Relaxed structures from a DFT study of B on Cu's site in Cu2O (Pn-3m)

They can include metastable forms and reference structures, such as a clean host or a free molecule. Learned potentials proposed many of the starting structures, and made any amorphous part.

A periodic cell (BCu35O18, charge +1, atomic moments summing to 0.9 μB), relaxed in r2SCAN:
54
Lattice="0 -4.2466 -8.4931 -8.4931 0 4.2466 -4.2466 8.4931 0" pbc="T T T"
B -4.246 3.836 -8.077
O -3.145 0.932 -7.329
Cu -4.226 2.387 -6.653
Cu -4.237 -2.151 -6.298
Cu -2.034 -0.135 -6.324
Cu -6.271 4.168 -6.276
O -0.91 -1.187 -5.288
O -5.368 -1.097 -5.259
O -9.572 3.075 -5.338
O -5.28 3.041 -5.167
Cu -6.58 -2.293 -4.501
Cu -2.079 -2.179 -4.253
Cu -8.513 -0.087 -4.252
Cu -8.563 4.195 -4.255
Cu -4.223 -0.107 -4.175
Cu -10.621 2.004 -4.221
Cu -6.398 1.997 -4.157
Cu -4.258 4.231 -4.194
O -7.761 -3.484 -3.585
O -3.062 0.97 -3.197
O -7.458 5.27 -3.226
O -7.498 0.949 -3.106
Cu -8.574 -2.307 -2.282
Cu -10.744 4.186 -2.305
Cu -4.148 2.083 -2.176
Cu -6.368 4.218 -2.169
Cu -6.317 -0.043 -2.096
Cu -8.545 2.111 -2.109
Cu -8.457 6.345 -2.125
Cu -1.849 0.225 -1.998
Cu -4.107 6.601 -2.023
O -5.225 3.195 -1.151
O -9.616 3.277 -1.125
O -5.199 -1.056 -1.031
O -4.929 7.823 -0.782
Cu -6.289 2.151 -0.065
Cu -8.459 4.313 -0.096
Cu -8.413 -0.032 0.024
Cu -4.102 -0.015 0.046
Cu -10.568 2.128 -0.016
Cu -2.165 2.178 -0.001
Cu -4.202 4.2 0.014
Cu -10.578 6.406 0.012
Cu -6.191 6.544 0.065
O -7.346 1.106 1.028
O -7.316 5.342 0.952
O -11.746 5.42 1.061
O -3.079 1.055 1.165
Cu -6.258 -0.012 2.038
Cu -8.468 2.228 1.99
Cu -6.367 4.224 2.093
Cu -10.664 4.319 2.087
Cu -8.432 6.328 2.066
O -9.601 3.192 3.099

A periodic cell (BCu35O18, charge +2), relaxed in HSE06:
54
Lattice="0 -4.2466 -8.4931 -8.4931 0 4.2466 -4.2466 8.4931 0" pbc="T T T"
B -0.52 -3.965 -8.223
O -3.125 1.022 -7.419
Cu -6.277 4.276 -6.51
Cu -4.29 -2.164 -6.359
Cu -2.066 -0.028 -6.333
Cu -4.19 2.07 -6.337
O -9.512 3.144 -5.351
O -5.229 3.274 -5.386
O -5.367 -1.132 -5.25
O -0.991 -1.08 -5.262
Cu -6.559 -2.271 -4.358
Cu -10.539 2.069 -4.252
Cu -6.304 2.188 -4.306
Cu -8.502 4.242 -4.257
Cu -2.091 -2.102 -4.2
Cu -4.249 -0.059 -4.227
Cu -8.448 0.003 -4.239
Cu -4.226 4.309 -4.197
O -7.861 -3.471 -3.472
O -3.117 0.999 -3.2
O -7.394 1.134 -3.229
O -7.432 5.31 -3.195
Cu -10.803 4.127 -2.292
Cu -6.413 -0.026 -2.188
Cu -4.192 2.102 -2.176
Cu -8.498 2.177 -2.16
Cu -8.553 6.328 -2.157
Cu -8.485 -2.171 -2.139
Cu -6.333 4.274 -2.133
Cu -1.995 0.078 -2.043
Cu -4.09 6.591 -1.88
O -5.417 -1.146 -1.112
O -9.622 3.247 -1.138
O -5.238 3.196 -1.115
O -5.062 7.835 -0.666
Cu -4.326 -0.075 -0.066
Cu -8.501 4.268 -0.068
Cu -8.449 0.017 0.044
Cu -2.045 1.98 0.034
Cu -10.601 2.129 -0.03
Cu -6.308 2.142 -0.043
Cu -4.212 4.25 -0.011
Cu -10.698 6.325 0.03
Cu -6.242 6.454 0.065
O -3.243 1.003 1.016
O -7.359 5.29 0.984
O -7.363 1.103 1.063
O -11.734 5.361 1.218
Cu -6.298 -0.002 2.084
Cu -8.455 2.178 2.082
Cu -6.347 4.216 2.115
Cu -8.444 6.32 2.07
Cu -10.619 4.232 2.2
O -9.534 3.119 3.25

A periodic cell (BCu35O18, charge +1, net moment 1 μB), relaxed in HSE06:
54
Lattice="0 -4.2466 -8.4931 -8.4931 0 4.2466 -4.2466 8.4931 0" pbc="T T T"
B -0.508 -3.953 -8.229
O -3.127 1.008 -7.381
Cu -6.267 4.303 -6.537
Cu -4.367 -2.108 -6.309
Cu -2.051 -0.058 -6.326
Cu -4.205 2.046 -6.294
O -9.531 3.127 -5.358
O -0.947 -1.111 -5.284
O -5.277 3.221 -5.349
O -5.417 -1.062 -5.204
Cu -6.551 -2.292 -4.372
Cu -8.486 0 -4.251
Cu -6.348 2.154 -4.274
Cu -8.508 4.228 -4.277
Cu -2.073 -2.121 -4.233
Cu -4.247 -0.043 -4.182
Cu -10.536 2.033 -4.244
Cu -4.255 4.284 -4.222
O -7.755 -3.539 -3.524
O -3.089 0.981 -3.151
O -7.428 1.095 -3.201
O -7.428 5.303 -3.223
Cu -10.774 4.083 -2.32
Cu -8.493 -2.237 -2.198
Cu -6.404 -0.035 -2.169
Cu -8.523 6.33 -2.169
Cu -4.178 2.094 -2.145
Cu -8.514 2.162 -2.14
Cu -6.338 4.271 -2.149
Cu -1.935 0.084 -1.997
Cu -4.046 6.585 -1.905
O -5.368 -1.136 -1.113
O -9.623 3.243 -1.115
O -5.242 3.209 -1.115
O -4.955 7.794 -0.697
Cu -8.488 4.289 -0.081
Cu -8.442 0.015 0.032
Cu -4.343 -0.034 -0.033
Cu -10.597 2.117 -0.002
Cu -6.333 2.168 -0.043
Cu -4.211 4.249 0.006
Cu -10.682 6.341 0.001
Cu -2.004 1.937 0.072
Cu -6.183 6.495 0.073
O -7.346 5.336 0.946
O -7.39 1.126 1.063
O -3.361 1.065 1.079
O -11.753 5.37 1.15
Cu -8.44 6.348 2.045
Cu -6.306 0.005 2.069
Cu -8.487 2.219 2.068
Cu -6.374 4.265 2.117
Cu -10.655 4.264 2.16
O -9.583 3.171 3.209

A periodic cell (BCu35O18), relaxed in HSE06:
54
Lattice="0 -4.2466 -8.4931 -8.4931 0 4.2466 -4.2466 8.4931 0" pbc="T T T"
B -0.386 -3.98 -8.256
O -3.169 1.02 -7.34
Cu -6.117 4.364 -6.689
Cu -4.484 -2.007 -6.26
Cu -2.065 -0.059 -6.315
Cu -4.283 2.035 -6.254
O -9.56 3.122 -5.351
O -0.911 -1.098 -5.305
O -5.426 3.145 -5.31
O -5.508 -0.955 -5.143
Cu -6.543 -2.282 -4.36
Cu -2.059 -2.11 -4.275
Cu -8.596 -0.018 -4.255
Cu -8.513 4.23 -4.297
Cu -4.356 4.252 -4.294
Cu -10.569 2.015 -4.237
Cu -6.458 2.087 -4.216
Cu -2.134 2.091 -4.195
Cu -4.283 -0.005 -4.121
O -7.58 -3.656 -3.575
O -7.428 5.321 -3.26
O -7.505 0.996 -3.151
O -3.101 0.968 -3.069
Cu -8.506 -2.29 -2.25
Cu -10.72 4.007 -2.298
Cu -4.221 -2.13 -2.164
Cu -6.365 4.279 -2.166
Cu -6.396 -0.057 -2.126
Cu -8.546 2.104 -2.092
Cu -4.208 2.095 -2.09
Cu -1.893 0.075 -1.952
Cu -4.019 6.571 -1.986
O -5.276 -1.089 -1.084
O -5.289 3.233 -1.099
O -9.618 3.202 -1.048
O -4.845 7.737 -0.729
Cu -8.487 4.308 -0.075
Cu -10.663 6.379 -0.062
Cu -8.457 0.041 0.049
Cu -4.353 0.072 0.038
Cu -6.386 2.205 -0.004
Cu -4.249 4.269 0.027
Cu -1.771 1.796 0.098
Cu -6.135 6.528 0.067
O -7.358 5.405 0.91
O -11.818 5.396 0.987
O -7.456 1.175 1.116
O -3.477 1.213 1.147
Cu -8.454 6.4 2.023
Cu -6.318 0.036 2.073
Cu -8.59 2.276 2.092
Cu -10.77 4.332 2.072
Cu -6.447 4.33 2.127
O -9.739 3.272 3.151

A periodic cell (BCu35O18, charge +1, net moment 1 μB), relaxed in DD-RSH-CAM:
54
Lattice="0 -4.2466 -8.4931 -8.4931 0 4.2466 -4.2466 8.4931 0" pbc="T T T"
B -0.506 -3.949 -8.24
O -3.135 1.017 -7.392
Cu -6.319 4.281 -6.468
Cu -4.337 -2.115 -6.318
Cu -2.061 -0.052 -6.342
Cu -4.208 2.056 -6.306
O -9.512 3.137 -5.353
O -0.976 -1.094 -5.275
O -5.273 3.221 -5.338
O -5.399 -1.087 -5.227
Cu -6.554 -2.301 -4.386
Cu -8.491 0.006 -4.252
Cu -6.351 2.159 -4.265
Cu -8.462 4.221 -4.281
Cu -2.079 -2.121 -4.223
Cu -4.266 -0.042 -4.187
Cu -10.528 2.039 -4.248
Cu -4.26 4.289 -4.207
O -7.755 -3.546 -3.536
O -3.111 0.995 -3.159
O -7.428 1.09 -3.2
O -7.424 5.31 -3.199
Cu -10.779 4.08 -2.327
Cu -8.502 -2.23 -2.194
Cu -6.399 -0.026 -2.16
Cu -8.518 6.337 -2.155
Cu -4.183 2.096 -2.145
Cu -8.513 2.157 -2.142
Cu -6.33 4.266 -2.144
Cu -1.939 0.087 -2.008
Cu -4.044 6.582 -1.907
O -5.36 -1.126 -1.109
O -9.616 3.234 -1.127
O -5.241 3.203 -1.11
O -4.948 7.792 -0.7
Cu -6.338 2.148 -0.054
Cu -8.507 4.29 -0.073
Cu -8.431 0.004 0.012
Cu -4.332 -0.025 -0.024
Cu -2.067 2 0.046
Cu -10.609 2.125 -0.01
Cu -4.192 4.234 -0.002
Cu -10.668 6.351 0.006
Cu -6.184 6.493 0.085
O -7.359 5.326 0.964
O -7.397 1.109 1.053
O -3.32 1.069 1.078
O -11.732 5.369 1.146
Cu -6.304 -0.003 2.065
Cu -8.487 2.199 2.062
Cu -6.38 4.254 2.127
Cu -8.436 6.35 2.053
Cu -10.647 4.265 2.164
O -9.574 3.166 3.205

A periodic cell (BCu35O18, charge +2), relaxed in HSE06:
54
Lattice="0 -4.2466 -8.4931 -8.4931 0 4.2466 -4.2466 8.4931 0" pbc="T T T"
B -0.086 -4.206 -8.454
O -3.168 1.087 -7.443
Cu -4.242 -2.135 -6.373
Cu -6.358 -0.018 -6.365
Cu -2.116 0.007 -6.365
Cu -6.382 4.234 -6.376
Cu -4.248 2.091 -6.345
O -5.323 -1.105 -5.282
O -1.029 -1.061 -5.315
O -9.513 3.201 -5.3
O -5.319 3.177 -5.318
Cu -6.487 -2.222 -4.355
Cu -10.565 2.118 -4.252
Cu -4.251 4.261 -4.276
Cu -2.077 -2.073 -4.195
Cu -8.483 -0.036 -4.238
Cu -4.242 -0.028 -4.239
Cu -6.373 2.103 -4.236
Cu -8.486 4.283 -4.206
O -7.774 -3.496 -3.497
O -7.451 1.046 -3.17
O -3.158 1.036 -3.186
O -7.386 5.336 -3.159
Cu -8.56 -2.197 -2.188
Cu -6.401 -0.062 -2.156
Cu -10.741 4.15 -2.215
Cu -2.009 0.092 -2.071
Cu -8.508 2.131 -2.111
Cu -4.23 2.117 -2.138
Cu -6.325 4.299 -2.075
Cu -8.474 6.371 -2.119
Cu -4.15 6.484 -2.035
O -5.325 -1.094 -1.082
O -9.585 3.231 -1.087
O -5.283 3.184 -1.058
O -4.999 7.76 -0.742
Cu -10.657 6.331 -0.052
Cu -8.496 -0.008 0.036
Cu -4.226 -0.035 -0.042
Cu -10.618 2.135 -0.011
Cu -6.361 2.126 0.003
Cu -2.132 2.126 -0.016
Cu -8.494 4.267 -0.015
Cu -4.25 4.287 -0.013
Cu -6.255 6.43 0.088
O -3.177 1.045 1.038
O -7.395 5.311 1.042
O -7.416 1.056 1.085
O -11.726 5.335 1.063
Cu -6.316 0.003 2.111
Cu -8.489 2.158 2.09
Cu -10.629 4.261 2.099
Cu -8.459 6.365 2.124
O -9.565 3.184 3.17

A periodic cell (BCu35O18), relaxed in HSE06:
54
Lattice="0 -4.2466 -8.4931 -8.4931 0 4.2466 -4.2466 8.4931 0" pbc="T T T"
O -3.157 1.08 -7.376
Cu -0.544 -2.429 -6.692
Cu -4.336 -2.094 -6.36
Cu -2.09 -0.044 -6.357
Cu -6.485 4.214 -6.303
Cu -4.233 2.07 -6.237
O -9.47 3.084 -5.398
O -0.98 -1.123 -5.343
O -5.342 -0.987 -5.256
O -5.343 3.145 -5.223
Cu -6.343 -2.315 -4.447
Cu -2.105 -2.12 -4.274
Cu -8.565 -0.041 -4.319
Cu -10.529 2.031 -4.281
Cu -8.441 4.188 -4.31
Cu -4.216 -0.016 -4.154
Cu -6.41 2.064 -4.18
Cu -2.133 2.102 -4.191
Cu -4.364 4.322 -4.167
O -11.466 4.62 -3.905
B -8.581 -3.812 -3.85
O -7.516 0.978 -3.175
O -7.439 5.315 -3.216
O -3.106 0.988 -3.065
Cu -10.583 4.037 -2.363
Cu -6.436 -0.087 -2.134
Cu -8.549 2.088 -2.098
Cu -4.212 2.115 -2.081
Cu -6.379 4.269 -2.128
Cu -8.542 6.322 -2.148
Cu -1.956 0.202 -1.825
Cu -4.164 6.751 -1.799
O -5.387 -1.165 -1.069
O -5.299 3.224 -1.063
O -9.604 3.201 -1.034
O -4.98 8.012 -0.513
Cu -8.455 4.296 -0.082
Cu -8.485 -0.013 0.004
Cu -4.338 -0.045 -0.022
Cu -6.372 2.14 -0.014
Cu -2.253 2.202 -0.038
Cu -4.244 4.29 0.031
Cu -10.766 6.396 0.062
Cu -6.168 6.669 0.157
O -7.282 5.362 0.879
O -7.431 1.08 1.074
O -3.325 1.055 1.056
O -11.95 5.52 1.187
Cu -6.281 -0.035 2.04
Cu -8.529 2.242 2.011
Cu -8.376 6.337 2.003
Cu -6.343 4.297 2.075
Cu -10.791 4.396 2.099
O -9.682 3.258 3.037

A periodic cell (BCu35O18, charge +2), relaxed in DD-RSH-CAM:
54
Lattice="0 -4.2466 -8.4931 -8.4931 0 4.2466 -4.2466 8.4931 0" pbc="T T T"
B -0.108 -4.197 -8.445
O -3.18 1.105 -7.455
Cu -4.219 -2.143 -6.399
Cu -6.355 -0.023 -6.367
Cu -2.132 0.028 -6.363
Cu -4.254 2.106 -6.354
Cu -6.382 4.229 -6.377
O -5.292 -1.104 -5.316
O -1.058 -1.039 -5.293
O -9.516 3.22 -5.282
O -5.32 3.183 -5.319
Cu -6.467 -2.22 -4.379
Cu -4.244 -0.015 -4.259
Cu -10.573 2.133 -4.251
Cu -4.246 4.256 -4.282
Cu -2.09 -2.059 -4.179
Cu -8.485 -0.04 -4.236
Cu -6.372 2.101 -4.239
Cu -8.476 4.29 -4.194
O -7.781 -3.507 -3.507
O -7.446 1.032 -3.178
O -3.189 1.062 -3.198
O -7.383 5.342 -3.143
Cu -8.565 -2.179 -2.166
Cu -6.4 -0.067 -2.162
Cu -10.721 4.129 -2.212
Cu -2.028 0.104 -2.088
Cu -8.49 2.114 -2.108
Cu -4.25 2.135 -2.139
Cu -6.326 4.303 -2.064
Cu -8.477 6.372 -2.118
Cu -4.118 6.477 -2.044
O -5.328 -1.095 -1.092
O -9.558 3.206 -1.076
O -5.29 3.195 -1.045
O -4.998 7.77 -0.734
Cu -10.646 6.32 -0.069
Cu -8.504 -0.005 0.043
Cu -4.233 -0.038 -0.05
Cu -10.62 2.135 -0.013
Cu -6.364 2.121 0.011
Cu -2.129 2.122 -0.022
Cu -8.489 4.251 0.003
Cu -4.25 4.295 -0.016
Cu -6.271 6.415 0.1
O -3.162 1.025 1.018
O -11.7 5.317 1.038
O -7.42 1.043 1.093
O -7.419 5.303 1.074
Cu -6.32 0.003 2.121
Cu -8.487 2.146 2.1
Cu -10.614 4.247 2.09
Cu -8.474 6.368 2.146
O -9.557 3.176 3.177

A periodic cell (BCu35O18), relaxed in DD-RSH-CAM:
54
Lattice="0 -4.2466 -8.4931 -8.4931 0 4.2466 -4.2466 8.4931 0" pbc="T T T"
O -3.167 1.073 -7.381
Cu -0.534 -2.422 -6.68
Cu -4.321 -2.092 -6.372
Cu -2.109 -0.036 -6.344
Cu -6.496 4.217 -6.278
Cu -4.237 2.076 -6.247
O -9.472 3.091 -5.382
O -1.016 -1.117 -5.323
O -5.327 -0.99 -5.275
O -5.339 3.138 -5.214
Cu -6.351 -2.309 -4.474
Cu -8.553 -0.033 -4.319
Cu -10.544 2.042 -4.273
Cu -8.45 4.191 -4.292
Cu -2.116 -2.113 -4.24
Cu -4.22 -0.011 -4.161
Cu -6.4 2.057 -4.172
Cu -2.129 2.11 -4.194
Cu -4.352 4.318 -4.175
B -8.575 -3.832 -3.884
O -11.474 4.622 -3.914
O -7.511 0.979 -3.171
O -7.448 5.314 -3.197
O -3.117 1.005 -3.075
Cu -10.596 4.022 -2.36
Cu -6.442 -0.095 -2.137
Cu -8.539 2.083 -2.092
Cu -4.219 2.121 -2.088
Cu -6.371 4.283 -2.116
Cu -8.536 6.332 -2.134
Cu -1.96 0.209 -1.844
Cu -4.147 6.741 -1.812
O -5.383 -1.153 -1.07
O -5.298 3.226 -1.064
O -9.59 3.197 -1.038
O -4.983 8.001 -0.53
Cu -8.458 4.299 -0.073
Cu -8.496 -0.018 0.004
Cu -4.339 -0.04 -0.019
Cu -6.375 2.14 -0.019
Cu -2.235 2.186 -0.044
Cu -4.242 4.282 0.025
Cu -10.765 6.387 0.036
Cu -6.175 6.667 0.174
O -7.299 5.368 0.903
O -7.434 1.072 1.06
O -3.321 1.051 1.051
O -11.924 5.505 1.173
Cu -8.519 2.234 2.01
Cu -8.398 6.335 2.018
Cu -6.295 -0.034 2.056
Cu -6.342 4.299 2.076
Cu -10.763 4.394 2.086
O -9.657 3.267 3.033
